Relaxed structures: Cu3Mo2O9

In Cu3Mo2O9, one Cu atom in 6 (site 1 of 3) was replaced by Zn or Se. All runs used one cell of 28 atoms, in which the atoms and the lattice relaxed.

Cu3Mo2O9 (P-1), spin-polarized, relaxed in r2SCAN+rVV10:
{"group": "P-1", "cell": {"a": 7.303, "b": 7.525, "c": 7.887, "alpha": 66.7, "beta": 89.31, "gamma": 66.55}, "sites": [["Cu", "2i", 0.0839, 0.1481, 0.4675], ["Cu", "2i", 0.1234, 0.7948, 0.9115], ["Cu", "2i", 0.289, 0.8842, 0.2592], ["Mo", "2i", 0.2079, 0.2891, 0.8115], ["Mo", "2i", 0.4336, 0.3356, 0.2908], ["O", "2i", 0.0339, 0.0002, 0.3358], ["O", "2i", 0.1025, 0.5498, 0.794], ["O", "2i", 0.1361, 0.291, 0.5993], ["O", "2i", 0.1396, 0.107, 0.0095], ["O", "2i", 0.241, 0.606, 0.1745], ["O", "2i", 0.318, 0.1578, 0.3396], ["O", "2i", 0.3863, 0.735, 0.8481], ["O", "2i", 0.4347, 0.6953, 0.5074], ["O", "2i", 0.4707, 0.2003, 0.8447]]}

Zn substituting for Cu (site 1 of 3) in Cu3Mo2O9 (P-1), 1 in 6, spin-polarized, relaxed in r2SCAN:
28
Lattice="7.2796 0.035 -0.0381 3.1169 7.2622 0.0882 0.1202 3.6428 7.2948" pbc="T T T"
O 1.417 1.012 0.152
Cu 6.976 1.834 0.636
O 5.203 2.332 1.144
O 3.676 4.836 1.225
O 6.436 6.616 1.303
Mo 8.035 5.936 1.437
O 7.85 4.206 1.717
Cu 4.957 7.583 2.022
Mo 4.251 3.425 2.151
O 0.306 1.341 2.425
O 2.852 2.513 2.722
O 8.815 6.675 2.808
Zn 0.977 3.001 3.358
O 5.245 3.944 3.515
O 5.35 6.974 3.789
Cu 9.499 8.1 3.887
O 1.68 4.441 4.52
O 7.722 8.379 4.765
O 10.218 9.59 4.888
Mo 6.277 7.464 5.207
Cu 5.558 3.339 5.311
O 2.7 6.791 5.752
Mo 2.5 5.063 5.926
O 4.088 4.328 5.995
O 6.787 6.016 6.116
O 5.28 8.534 6.194
Cu 3.483 8.973 6.675
O 9.099 9.913 7.191

Zn substituting for Cu (site 1 of 3) in Cu3Mo2O9 (P-1), 1 in 6, spin-polarized, relaxed in PBEsol:
28
Lattice="7.2466 0.1016 -0.0359 3.1689 7.391 0.1375 0.1548 3.7424 7.3302" pbc="T T T"
O 1.455 1.135 0.207
Cu 6.956 1.962 0.668
O 5.173 2.367 1.169
O 3.693 4.886 1.227
O 6.546 6.904 1.425
Mo 8.107 6.128 1.5
O 7.832 4.413 1.807
Cu 5.054 7.839 2.114
Mo 4.249 3.487 2.179
O 0.322 1.439 2.455
O 2.833 2.62 2.79
O 9.001 6.837 2.823
Zn 0.96 3.111 3.4
O 5.264 4.022 3.527
O 5.365 7.171 3.864
Cu 9.6 8.249 3.961
O 1.569 4.538 4.615
O 7.766 8.565 4.762
O 10.246 9.786 4.95
Cu 5.513 3.382 5.306
Mo 6.319 7.686 5.263
O 2.755 6.895 5.694
Mo 2.495 5.18 5.949
O 4.054 4.379 5.969
O 6.823 6.258 6.203
O 5.347 8.783 6.255
Cu 3.556 9.151 6.736
O 9.13 10.116 7.227

Zn substituting for Cu (site 1 of 3) in Cu3Mo2O9 (P-1), 1 in 6, spin-polarized, relaxed in r2SCAN+rVV10:
28
Lattice="7.2936 -0.0358 0.0212 3.0542 6.9751 0.0478 0.1445 3.4485 7.151" pbc="T T T"
O 1.345 0.764 0.062
Cu 6.985 1.62 0.621
O 5.285 2.318 1.09
O 6.311 6.115 1.156
O 3.621 4.758 1.285
Mo 7.957 5.612 1.423
O 7.922 3.863 1.63
Cu 4.832 7.071 1.904
Mo 4.252 3.298 2.119
O 0.272 1.156 2.365
O 2.896 2.252 2.553
O 8.493 6.367 2.9
Zn 1.06 2.787 3.244
O 5.208 3.777 3.516
O 5.363 6.604 3.671
Cu 9.377 7.755 3.867
O 1.973 4.201 4.289
O 7.665 8.105 4.801
O 10.22 9.206 4.826
Mo 6.269 7.056 5.109
Cu 5.65 3.285 5.307
O 2.576 6.569 5.747
Mo 2.537 4.824 5.819
O 6.854 5.566 5.922
O 4.181 4.265 6.026
O 5.197 8.014 6.114
Cu 3.454 8.639 6.563
O 9.138 9.583 7.15

Se substituting for Cu (site 1 of 3) in Cu3Mo2O9 (P-1), 1 in 6, spin-polarized, relaxed in r2SCAN:
28
Lattice="7.4984 0.0753 -0.1285 3.2592 6.9769 -0.0369 0.0612 3.4002 7.4718" pbc="T T T"
O 1.469 1.046 0.27
Cu 7.22 1.885 0.545
O 8.098 4 1.006
O 4.031 4.773 1.131
Mo 8.386 5.714 1.106
O 5.469 2.216 1.164
O 6.826 6.502 1.177
Cu 5.278 7.309 1.96
Mo 4.439 3.321 2.088
O 2.987 2.422 2.448
O 0.296 1.248 2.599
O 9.248 6.088 2.589
Se 0.711 2.661 3.592
O 5.292 3.764 3.584
O 5.57 6.654 3.722
Cu 9.631 7.465 3.844
O 7.944 7.919 4.777
O 10.463 9.173 4.761
O 1.47 4.37 4.902
Mo 6.423 7.112 5.199
Cu 5.588 3.212 5.381
O 2.819 6.555 6.012
O 4.009 3.966 6.09
O 5.42 8.273 6.092
Mo 2.494 4.839 6.213
O 6.754 5.66 6.171
Cu 3.656 8.579 6.762
O 9.47 9.606 7.104

Se substituting for Cu (site 1 of 3) in Cu3Mo2O9 (P-1), 1 in 6, spin-polarized, relaxed in PBEsol:
28
Lattice="7.3832 0.1483 -0.1034 3.2753 7.3353 0.0747 0.1158 3.6691 7.4763" pbc="T T T"
O 1.52 1.212 0.318
Cu 7.186 2.135 0.651
O 5.415 2.427 1.166
O 3.856 4.899 1.171
Mo 8.358 6.086 1.299
O 6.798 6.879 1.311
O 8.076 4.362 1.358
Mo 4.373 3.486 2.129
Cu 5.351 7.825 2.111
O 0.336 1.399 2.611
O 2.962 2.538 2.563
O 9.25 6.609 2.726
Se 0.734 2.857 3.622
O 5.263 3.993 3.588
O 5.61 7.109 3.847
Cu 9.675 7.988 3.954
O 7.918 8.564 4.797
O 1.352 4.502 4.918
O 10.376 9.703 4.906
Mo 6.465 7.677 5.29
Cu 5.44 3.35 5.37
O 2.757 6.824 5.81
O 3.938 4.253 6.063
Mo 2.427 5.13 6.148
O 5.406 8.784 6.19
O 6.953 6.302 6.303
Cu 3.668 9.099 6.843
O 9.376 10.146 7.202
